Relaxed structures: InSb

In InSb, one Sb atom in 16 was replaced by As or Sn. All runs used one cell of 32 atoms, in which the atoms and the lattice relaxed.

As substituting for Sb in InSb (F-43m), 1 in 16, relaxed in r2SCAN (VASP):
{"group": "I-43m", "cell": {"a": 13.061}, "sites": [["As", "2a", 0, 0, 0], ["In", "8c", 0.1188, 0.1188, 0.8812], ["In", "24g", 0.125, 0.374, 0.626], ["Sb", "6b", 0, 0, 0.5], ["Sb", "24g", 0.0001, 0.2481, 0.7519]]}

Sn substituting for Sb in InSb (F-43m), 1 in 16, relaxed in r2SCAN (VASP):
{"group": "I-43m", "cell": {"a": 13.109}, "sites": [["In", "8c", 0.1229, 0.1229, 0.8771], ["In", "24g", 0.1247, 0.1247, 0.3742], ["Sb", "6b", 0, 0, 0.5], ["Sb", "24g", 0.0011, 0.2501, 0.7499], ["Sn", "2a", 0, 0, 0]]}
